Relaxed structures: KLaHf2O6

In KLaHf2O6, one K atom in 4 was replaced by Na or Eu. All runs used one cell of 40 atoms, in which the atoms and the lattice relaxed.

KLaHf2O6 (I-42m), relaxed in r2SCAN (VASP):
{"group": "I-42m", "cell": {"a": 5.702, "c": 8.307}, "sites": [["Hf", "4d", 0, 0.5, 0.25], ["K", "2b", 0, 0, 0.5], ["La", "2a", 0, 0, 0], ["O", "4c", 0, 0.5, 0], ["O", "8i", 0.1943, 0.1943, 0.7717]]}

KLaHf2O6 (I-42m), relaxed in PBEsol (VASP):
{"group": "I-42m", "cell": {"a": 5.676, "c": 8.296}, "sites": [["Hf", "4d", 0, 0.5, 0.25], ["K", "2b", 0, 0, 0.5], ["La", "2a", 0, 0, 0], ["O", "4c", 0, 0.5, 0], ["O", "8i", 0.192, 0.192, 0.7729]]}

Na substituting for K in KLaHf2O6 (I-42m), 1 in 4, relaxed in r2SCAN (VASP):
{"group": "I-4m2", "cell": {"a": 8.048, "c": 16.588}, "sites": [["Hf", "16j", 0.2489, 0.2489, 0.3753], ["K", "2a", 0, 0, 0], ["K", "2c", 0, 0.5, 0.25], ["K", "2d", 0, 0.5, 0.75], ["La", "4e", 0, 0, 0.2492], ["La", "4f", 0, 0.5, 0.0005], ["Na", "2b", 0, 0, 0.5], ["O", "8g", 0.2464, 0.2464, 0.5], ["O", "8h", 0.248, 0.252, 0.75], ["O", "8i", 0, 0.1892, 0.6337], ["O", "8i", 0, 0.1947, 0.1351], ["O", "8i", 0, 0.3061, 0.8864], ["O", "8i", 0, 0.3078, 0.3846]]}

Na substituting for K in KLaHf2O6 (I-42m), 1 in 4, relaxed in PBEsol (VASP):
{"group": "I-4m2", "cell": {"a": 8.012, "c": 16.569}, "sites": [["Hf", "16j", 0.249, 0.249, 0.3753], ["K", "2a", 0, 0, 0], ["K", "2c", 0, 0.5, 0.25], ["K", "2d", 0, 0.5, 0.75], ["La", "4e", 0, 0, 0.2492], ["La", "4f", 0, 0.5, 0.0005], ["Na", "2b", 0, 0, 0.5], ["O", "8g", 0.2464, 0.2464, 0.5], ["O", "8h", 0.2481, 0.2519, 0.75], ["O", "8i", 0, 0.1872, 0.6346], ["O", "8i", 0, 0.1924, 0.1358], ["O", "8i", 0, 0.3082, 0.887], ["O", "8i", 0, 0.3102, 0.3853]]}
